Computed properties of Mg2AsH (R-3m)

This crystal was derived from Mg2PH (R-3m) by replacing P by As.

Structure relaxed by r2SCAN in the program VASP. Also run on that structure: the hybrid HSE06 (VASP).

Computing times, on virtual CPUs of a shared Intel Xeon server
Method | k-points | One run
r2SCAN (VASP) | 9×9×9 | 74 s on 1 CPU
TM (VASP) | 9×9×9 | 87 s on 1 CPU
SCAN (VASP) | 9×9×9 | 3.4 min on 1 CPU
HSE06 (VASP) | 5×5×5 | 2.8 min on 1 CPU
HSE12 (VASP) | 5×5×5 | 2.9 min on 1 CPU
HSE06+BSE (VASP) | 8×8×8 | 18 min on 16 CPUs
One run is the wall time to compute the 4-atom cell from scratch, at fixed geometry with those k-points, plus any analysis of its bands, orbitals and charges, which differs between methods. The time of a method with +BSE in its name includes its semilocal bands and screening, but not the run whose gap it borrows.

A mobility here is the drift mobility that phonons alone allow, with no impurities, defects or alloy disorder; a Hall mobility can be 0.6 to 2 times that. It is from the Boltzmann equation at the r2SCAN geometry, with bands fitted to a separate HSE06 run and spin–orbit coupling added. The phonons and couplings are PBEsol's, as the program for them takes no meta-GGA. The phonons are adjusted to match the speeds of sound and zone-centre vibrations of r2SCAN (VASP), and PBEsol's permittivity is lowered by a rule tuned to measured ones. In tests with r2SCAN the mobility was 0.7 to 1.2 times the highest measured one for the purest crystals (Si, Ge, GaAs and InP). Across 33 crystals this ratio was typically 1.3, as it was with PBEsol, and between 0.8 and 5 in four cases out of five. A change of under about 10% can be numerical.

Property | r2SCAN | HSE06
Band gap (eV) | 2.18 | 2.52
Formation energy (eV/atom) | −0.529 | n/a
Volume per atom (Å³) | 21.76 | n/a
Electron mobility at 300 K (mean over directions), in cm²/(V s) | 106 | n/a

In r2SCAN the gap is indirect; the valence edge is mainly As p; the conduction edge is mainly Mg p and As s. TM in the program VASP disagrees on the formation energy, giving −0.376 eV/atom. PBEsol in the program Quantum ESPRESSO disagrees on the formation energy, giving −0.379 eV/atom. Excitons were added by the Bethe-Salpeter equation (HSE06+BSE, in VASP), on r2SCAN bands moved rigidly to the gap of HSE06. The equation's k-mesh and limited bands can put its refractive index 5% off, or 10% near the absorption edge. HSE06's gap is often 1 to 3 eV too narrow in a wide-gap crystal, and about 1 eV in a thin film, which puts the excitons too low by as much, and an index up to 15% too high. In HSE06+BSE, the mean refractive index at 589 nm is 2.89.

At 0 K, r2SCAN finds no imaginary vibration at the zone centre.

The crystal is trigonal (R-3m). Its primitive cell in JSON:
{"lattice_angstrom": [[2.0637, 3.5744, 0.0], [-2.0637, 3.5744, 0.0], [0.0, -2.3829, 5.8995]], "species": ["H", "Mg", "Mg", "As"], "fractional": [[0.5, 0.5, 0.5], [0.3987, 0.3987, 0.1961], [0.6013, 0.6013, 0.8039], [0.0, 0.0, 0.0]]}